Crystal record: NbCo3Zn2 (P4/mmm)

This crystal was built from NbPd3Zn2 (P4/mmm) by replacing Pd by Co.

The geometry is from r2SCAN (VASP, 450 eV cutoff) under symmetry constraints. Single-point runs followed with PBEsol+SOC (VASP). Values from PBEsol (VASP) and the machine-learned potential PET-OMat-S follow a separate relaxation.

Computing times, on virtual CPUs of a shared Intel Xeon server
Method | k-points | One run
r2SCAN (VASP) | 14×14×4 | 4 min on 16 CPUs
PBEsol (VASP) | 14×14×4 | 3.3 min on 2 CPUs
PBEsol+SOC (VASP) | 14×14×4 | 2.9 min on 8 CPUs
PET-OMat-S | n/a | under 1 s on 1 CPU
One run is the wall time to compute the 6-atom cell from scratch, at fixed geometry with those k-points, plus any analysis of its bands, orbitals and charges, which differs between methods.

The cell's proportions changed by 39% as it relaxed. r2SCAN tends to overstate a metal's moments. The density of states is a broadened average over interpolated bands, and can be 20% or more from the value at the Fermi level itself. The spins were started parallel, and another order may lie lower.

The crystal is tetragonal (P4/mmm). Its primitive cell in extended XYZ format, in Å:
6
Lattice="2.9865 0 0 0 2.9865 0 0 0 8.6591" pbc="T T T"
Zn 0 0 2.931
Zn 0 0 5.728
Nb 0 0 0
Co 1.493 1.493 4.33
Co 1.493 1.493 1.533
Co 1.493 1.493 7.127

Property | Method and value
Formation energy (eV/atom) | r2SCAN gives −0.003, PBEsol gives −0.096, PET-OMat-S gives −0.064
Spin moment per atom (μB) | r2SCAN gives 0.67, PBEsol gives 0.02, PBEsol+SOC gives 0.03
Volume per atom (Å³) | r2SCAN gives 12.87, PBEsol gives 12.22, PET-OMat-S gives 12.81
Bulk modulus (GPa) | PET-OMat-S gives 159
Density of states at E_F (states/eV per atom) | r2SCAN gives 0.80, PBEsol gives 0.65, PBEsol+SOC gives 0.92

It has no band gap in r2SCAN, and the states at the Fermi level are mainly Co d.

At 0 K, PET-OMat-S finds no imaginary vibration in a supercell of 24 atoms.